Relaxed structures: CaSO4

In CaSO4, every S atom was replaced by Se or Te. Each began in the structure of CaSO4, and the atoms and the lattice relaxed within its symmetry.

CaSeO4 (Cmcm), relaxed in PBEsol:
{"group": "Cmcm", "cell": {"a": 7.23, "b": 6.401, "c": 7.197}, "sites": [["Ca", "4c", 0, 0.3622, 0.75], ["O", "8f", 0, 0.306, 0.0702], ["O", "8g", 0.1826, 0.0107, 0.75], ["Se", "4c", 0, 0.145, 0.25]]}

CaTeO4 (Cmcm), unstable to distortion according to a learned potential, relaxed in PBEsol:
{"group": "Cmcm", "cell": {"a": 7.435, "b": 6.685, "c": 7.317}, "sites": [["Ca", "4c", 0, 0.3828, 0.75], ["O", "8f", 0, 0.3066, 0.0576], ["O", "8g", 0.1954, 0.0333, 0.75], ["Te", "4c", 0, 0.1326, 0.25]]}

CaSeO4 (Cmcm), held on the lattice of CaSO4, relaxed in r2SCAN:
{"group": "Cmcm", "cell": {"a": 7.006, "b": 6.203, "c": 7.012}, "sites": [["Ca", "4c", 0, 0.3699, 0.75], ["O", "8f", 0, 0.2945, 0.0664], ["O", "8g", 0.1866, 0.0255, 0.75], ["Se", "4c", 0, 0.1329, 0.25]]}

CaSeO4 (Cmcm), held on the lattice of CaSO4, relaxed in PBEsol:
{"group": "Cmcm", "cell": {"a": 7.003, "b": 6.178, "c": 7.01}, "sites": [["Ca", "4c", 0, 0.3699, 0.75], ["O", "8f", 0, 0.297, 0.0658], ["O", "8g", 0.1876, 0.0278, 0.75], ["Se", "4c", 0, 0.1328, 0.25]]}
